Tetragonal Fe2RhAu5Al4 from first principles

Fe2RhAu5Al4 was built from FeRh3Al2 (P4/mmm) by replacing 83.3% of the Rh by Au in an ordered pattern.

Method
VASP relaxed the cell in PBEsol, with PBE PAW potentials (Al, Fe, Rh_pv, Au), a 450 eV cutoff, Gaussian smearing of 0.1 eV. A copy was also relaxed with the machine-learned potential MACE-MPA-0.

Computing times, on virtual CPUs of a shared Intel Xeon server
Method | k-points | One run
PBEsol (VASP) | 8×8×8 | not given
MACE-MPA-0 | n/a | under 1 s on 1 CPU
PBEsol+DMFT (w2dynamics) | 8×8×8 | 15 min on 8 CPUs
One run is the wall time to compute the 12-atom cell from scratch, at fixed geometry with those k-points, plus any analysis of its bands, orbitals and charges, which differs between methods. DMFT's k-points and times are for primitive cells, which can have fewer atoms, and one run covers its bands and all the iterations of its loop.

A machine-learned potential finds that this structure, once disturbed, distorts and gains at least 11 meV per atom. The density of states is a broadened average over interpolated bands, and can be 20% or more from the value at the Fermi level itself. Bulk Fe2RhAu5Al4 was computed with parallel spins. At its relaxed geometry under PBEsol, one antiparallel start ends about 215 meV per magnetic atom higher, and no other order was tried. The k-mesh alone can make changes of about 3% in the density of states, so its trend here is hardly resolved.

Properties
Property | PBEsol | MACE-MPA-0
Formation energy (eV/atom) | −0.289 | −0.268
Spin moment per atom (μB) | 0.46 | n/a
Volume per atom (Å³) | 14.87 | 15.38
Bulk modulus (GPa) | n/a | 141
Density of states within 0.4 eV of E_F (states/eV per atom) | 0.55 | n/a

It has no band gap in PBEsol. Dynamical mean-field theory (PBEsol+DMFT in w2dynamics; U = 6.6 eV and J = 0.82 eV on Fe d; U = 4.5 eV and J = 0.67 eV on Rh d) describes the paramagnet at 600 K. Such results depend on U and J. The paramagnet is a metal whose carriers scatter strongly off the large moments of Fe, so no mass enhancement is given. It has unscreened d moments of up to 2.6 μB.

Stability
At 0 K, MACE-MPA-0 finds it unstable, with imaginary vibration in a supercell of 48 atoms (down to 28i cm⁻¹).

Structure
data_Fe2RhAu5Al4
_symmetry_space_group_name_H-M 'I4/mmm'
_symmetry_Int_Tables_number 139
_cell_length_a 4.258
_cell_length_b 4.258
_cell_length_c 19.678
_cell_angle_alpha 90
_cell_angle_beta 90
_cell_angle_gamma 90
loop_
_atom_site_label
_atom_site_fract_x
_atom_site_fract_y
_atom_site_fract_z
Al1 0 0.5 0.0812
Fe1 0 0.5 0.25
Au1 0 0 0.5
Rh1 0 0 0
Au2 0 0 0.3331
Au3 0 0 0.1609